Trigonal K6S5O from first principles

This crystal was derived from Na6S5O (P3; itself made from NaS by substitution) by replacing Na by K.

Quantum ESPRESSO relaxed the cell in PBEsol, with GBRV 1.5 ultrasoft PBEsol pseudopotentials, cutoffs of 45 Ry for the orbitals and 360 Ry for the density, and Gaussian smearing of 0.02 eV. That geometry also served for the hybrid PBE0@PBE (GPAW). A copy was also relaxed with the machine-learned potential MACE-MPA-0.

Computing times, on virtual CPUs of a shared server
Method | k-points | One run
PBEsol (Quantum ESPRESSO) | 4×4×5 | 3.8 min on 4 CPUs
SCAN (VASP) | 4×4×5 | not given
PBE0@PBE (GPAW) | 2×2×3 | not given
MACE-MPA-0 | n/a | under 1 s on 1 CPU
One run is the wall time to compute the 12-atom cell from scratch, at fixed geometry with those k-points, plus any analysis of its bands, orbitals and charges, which differs between methods.

The PBE0@PBE k-mesh misses a band edge, which was reached by a step of 0.50 eV along the PBEsol bands. The formation energy's elemental references include the S8 molecule.

Method | Band gap (eV) | Formation energy (eV/atom) | Volume per atom (Å³) | Bulk modulus (GPa)
PBEsol | 1.24 | −0.996 | 28.24 | n/a
PBE0@PBE | 3.40 | n/a | n/a | n/a
MACE-MPA-0 | n/a | −0.997 | 29.22 | 18

In PBEsol the gap is indirect; the valence edge is mainly S p and O p.

At 0 K, MACE-MPA-0 finds no imaginary vibration in a supercell of 24 atoms.

data_K6S5O
_symmetry_space_group_name_H-M 'P3'
_symmetry_Int_Tables_number 143
_cell_length_a 8.268
_cell_length_b 8.268
_cell_length_c 5.724
_cell_angle_alpha 90
_cell_angle_beta 90
_cell_angle_gamma 120
loop_
_atom_site_label
_atom_site_fract_x
_atom_site_fract_y
_atom_site_fract_z
O1 0.3333 0.6667 0.9191
K1 0.0255 0.3341 0.9831
K2 0.6488 0.0068 0.4896
S1 0 0 0.2996
S2 0 0 0.6713
S3 0.3333 0.6667 0.2168
S4 0.6667 0.3333 0.8019
S5 0.6667 0.3333 0.1733